Monoclinic Ag2ZnSiS2Te2 from first principles

This crystal was derived from Cu2ZnSiS2Te2 (C2) by replacing Cu by Ag.

Method
Our DFT code relaxed the cell in HSE06, with our DFT code's soft PAW datasets, plane waves to 420 eV, Gaussian smearing of 0.02 eV. A copy was also relaxed with r2SCAN (our DFT code) and r2SCAN+SOC (our DFT code).

Computing times, on virtual CPUs of a shared AMD EPYC server
Method | k-points | One run
HSE06 (our DFT code) | 5×5×5 | 89 s on 4 CPUs
r2SCAN (our DFT code) | 5×5×5 | 81 s on 1 CPU
r2SCAN+SOC (our DFT code) | 5×5×5 | 2.1 min on 2 CPUs
TM (VASP) | 5×5×5 | not given
B3LYP (our DFT code) | 3×3×3 | 93 s on 1 CPU
One run is the wall time to compute the 8-atom cell from scratch, at fixed geometry with those k-points, plus any analysis of its bands, orbitals and charges, which differs between methods. Semilocal runs correct the energies, forces and stresses of B3LYP (our DFT code) for a coarse k-mesh, and a single run's time leaves them out.

The formation energy's elemental references include the S8 molecule.

Structure
The crystal is monoclinic (C2). Its primitive cell in POSCAR format:
Ag2ZnSiS2Te2
1.0
-2.8494 -6.8389 0.2886
2.8494 -6.8389 0.2886
0 2.4308 5.0669
Si S Ag Zn Te
1 2 2 1 2
Direct
0.9657 0.0343 0.5
0.8595 0.3392 0.3662
0.6608 0.1405 0.6338
0.2508 0.2455 0.3103
0.7545 0.7492 0.6897
0.5202 0.4798 0
0.3526 0.8901 0.8536
0.1099 0.6474 0.1464

Properties
Band gap (eV): HSE06 gives 1.64, r2SCAN gives 1.12, r2SCAN+SOC gives 1.02
Formation energy (eV/atom): HSE06 gives −0.406, r2SCAN gives −0.381, r2SCAN+SOC gives −0.376
Volume per atom (Å³): HSE06 gives 25.18, r2SCAN gives 24.82, r2SCAN+SOC gives 24.82
Harmonic-mean electron mass (m_e): r2SCAN gives 0.162, r2SCAN+SOC gives 0.160
Harmonic-mean hole mass (m_e): r2SCAN+SOC gives 0.86

In HSE06 the gap is direct. TM in the program VASP disagrees on the formation energy, giving −0.238 eV/atom.

Stability
At 0 K, HSE06 finds no imaginary vibration at the zone centre.